Relaxed structures: BaPbSSe

One point defect at a time was put into BaPbSSe: Se vacancy; Pb vacancy; Pb interstitial. The perfect cell has 28 atoms. Its lattice was held, and the atoms relaxed.

A neutral Se vacancy in BaPbSSe (R3m), 28-atom cell, relaxed in PBE (GPAW):
{"group": "R3", "cell": {"a": 11.888, "c": 21.866}, "sites": [["Ba", "3a", 0, 0, 0.5038], ["Ba", "9b", 0.0571, 0.806, 0.1582], ["Ba", "9b", 0.1395, 0.4308, 0.4952], ["Pb", "3a", 0, 0, 0.0048], ["Pb", "9b", 0.0576, 0.8152, 0.6662], ["Pb", "9b", 0.1732, 0.461, 0.001], ["S", "3a", 0, 0, 0.7483], ["S", "9b", 0.0489, 0.8224, 0.414], ["S", "9b", 0.1572, 0.4353, 0.7499], ["Se", "9b", 0.045, 0.8019, 0.9202], ["Se", "9b", 0.1395, 0.4246, 0.2579]]}

A neutral Pb vacancy in BaPbSSe (R3m), 28-atom cell, relaxed in PBE (GPAW):
{"group": "R3", "cell": {"a": 11.888, "c": 21.866}, "sites": [["Ba", "3a", 0, 0, 0.4942], ["Ba", "9b", 0.0514, 0.8187, 0.156], ["Ba", "9b", 0.153, 0.4332, 0.5016], ["Pb", "9b", 0.0533, 0.8099, 0.6704], ["Pb", "9b", 0.1399, 0.4256, 0.9997], ["S", "3a", 0, 0, 0.7481], ["S", "9b", 0.0467, 0.8058, 0.4148], ["S", "9b", 0.1263, 0.402, 0.748], ["Se", "3a", 0, 0, 0.2546], ["Se", "9b", 0.0556, 0.7933, 0.9216], ["Se", "9b", 0.1413, 0.4278, 0.2552]]}

A neutral Pb interstitial in BaPbSSe (R3m), 28-atom cell, relaxed in PBE (GPAW):
29
Lattice="-4.4933 -5.1884 -7.2885 6.7399 -1.2971 -7.2885 2.2466 -6.4855 7.2885" pbc="T T T"
Se 2.381 -6.174 -9.034
Pb 0.964 -8.357 -7.667
Pb -4.37 -5.314 -7.218
Pb 4.524 -5.164 -7.191
Pb -0.043 -4.974 -7.21
Pb 3.478 -9.741 -6.764
S 2.236 -3.912 -5.489
S -2.12 -3.839 -5.498
S 6.81 -3.846 -5.5
S 2.222 -11.966 -5.422
S 4.655 -7.486 -5.418
S -0.186 -7.781 -5.263
Ba 0.105 -10.47 -3.797
Ba 2.196 -6.527 -3.797
Ba 4.647 -10.249 -3.663
Ba 4.486 -2.711 -3.68
Ba 0.066 -2.576 -3.68
Ba -2.272 -6.396 -3.623
Ba 6.855 -6.427 -3.632
Se -1.984 -9.112 -1.896
Se 4.369 -5.509 -1.771
Se 2.271 -9.098 -1.697
Se 6.865 -9.02 -1.653
Se 0.022 -5.163 -1.645
Se 2.263 -1.315 -1.647
Pb 0.213 -7.76 0.069
Pb 4.599 -7.84 0.087
Pb 2.088 -3.92 0.102
S 2.269 -6.517 1.76
